Relaxed structures: GeF2

In GeF2, one Ge atom in 8 was replaced by B or Pb. All runs used one cell of 24 atoms, in which the atoms and the lattice relaxed.

Pb substituting for Ge in GeF2 (P212121), 1 in 8, relaxed in r2SCAN+rVV10:
24
Lattice="-4.5149 5.1981 -0.0576 -4.4755 -5.1617 0.0882 4.4676 -0.1279 7.9318" pbc="T T T"
F -6.977 2.146 0.092
F -2.384 2.194 0.235
Pb -7.468 -0.167 0.926
Ge -3.446 -0.017 1.032
F -0.349 -1.465 1.784
F -4.839 -1.379 1.79
F -4.133 1.147 2.301
F -4.117 -3.85 2.464
Ge -1.025 2.43 2.957
Ge -1.145 -2.561 3.05
F -2.292 4.745 3.533
F -2.073 -0.635 3.796
F 0.168 -2.148 4.263
F -4.347 -2.049 4.349
Ge -3.418 -0.062 4.952
Ge 1.051 -0.123 4.957
F -1.856 1.385 5.572
F -1.994 -3.867 5.722
F 2.004 -1.303 6.139
F -2.727 -1.018 6.369
Ge -1.175 2.555 6.851
Ge -0.96 -3.012 7.06
F -0.384 -4.726 7.67
F -0.349 0.319 7.827

Pb substituting for Ge in GeF2 (P212121), 1 in 8, relaxed in rVV10:
24
Lattice="-4.5187 5.3473 -0.0396 -4.4906 -5.3201 0.0239 4.5179 -0.0639 7.9092" pbc="T T T"
F -6.965 2.232 0.205
F -2.43 2.124 0.313
Pb -7.431 -0.124 0.912
Ge -3.373 0.06 0.98
F -4.867 -1.515 1.61
F -4.827 3.798 1.615
F -4.203 1.112 2.355
F -4.129 -4.027 2.524
Ge -1.183 -2.585 3.017
Ge -1.062 2.544 2.965
F -2.233 4.851 3.498
F -2.05 -0.598 3.655
F 0.173 -2.158 4.292
F -4.352 -2.022 4.327
Ge -3.433 -0.057 4.905
Ge 1.04 -0.1 4.919
F -1.865 1.518 5.518
F -1.985 -3.877 5.554
F 2.003 -1.218 6.238
F -2.641 -1.048 6.348
Ge -1.097 2.684 6.847
Ge -0.945 -3.019 6.967
F -0.274 -4.801 7.498
F -0.26 0.463 7.684
